Computed properties of LiRuC2O6 (R-3)

This crystal was derived from LiFeC2O6 (R-3) by replacing Fe by V, then replacing V by Ru.

Our DFT code relaxed the cell in r2SCAN, with our DFT code's soft PAW datasets, plane waves to 500 eV, Gaussian smearing of 0.1 eV. A copy was also relaxed with the hybrid HSE06 (our DFT code) and PBEsol (our DFT code).

Computing times, on virtual CPUs of a shared AMD EPYC server
Method | k-points | One run
r2SCAN (our DFT code) | 8×8×8 | 82 s on 1 CPU
PBEsol (our DFT code) | 8×8×8 | 63 s on 1 CPU
rMS-RPBEl (VASP) | 8×8×8 | not given
r2SCAN (our DFT code, second run) | 8×8×8 | 56 s on 1 CPU
HSE06 (our DFT code) | 8×8×8 | 55 s on 8 CPUs
HSE06 (VASP) | 8×8×8 | not given
One run is the wall time to compute the 10-atom cell from scratch, at fixed geometry with those k-points, plus any analysis of its bands, orbitals and charges, which differs between methods. HSE06 (VASP) takes its exact exchange from every second k-point along each axis.

The formation energy's elemental references include diamond-cubic C. The density of states is a broadened average over interpolated bands, and can be 20% or more from the value at the Fermi level itself. Bulk LiRuC2O6 was computed with parallel spins. At its relaxed geometry under PBEsol, the lower of two antiparallel starts ends within 15 meV per magnetic atom, so the true order is left open.

Property | r2SCAN | HSE06 | PBEsol
Band gap (eV) | 0.49 | 2.17 | 0.00
Formation energy (eV/atom) | −1.498 | −1.466 | −1.398
Spin moment per atom (μB) | 0.10 | 0.10 | 0.10
Volume per atom (Å³) | 9.21 | 9.30 | 9.14
Bulk modulus (GPa) | 89 | 83 | 83
Density of states at E_F (states/eV per atom) | n/a | n/a | 0.43

In r2SCAN the valence edge is mainly Ru d; the conduction edge is mainly Ru d. PBEsol+DMFT in the program w2dynamics has no result, as its self-consistent loop didn't settle.

At 0 K, PBEsol finds no imaginary vibration at the zone centre.

The crystal is trigonal (R-3). Its primitive cell in POSCAR format:
LiRuC2O6
1.0
2.3174 1.338 4.953
-2.3174 1.338 4.953
0 -2.676 4.953
Li C O Ru
1 2 6 1
Direct
0 0 0
0.7544 0.7544 0.7544
0.2456 0.2456 0.2456
0.0316 0.477 0.7531
0.9684 0.523 0.2469
0.477 0.7531 0.0316
0.523 0.2469 0.9684
0.7531 0.0316 0.477
0.2469 0.9684 0.523
0.5 0.5 0.5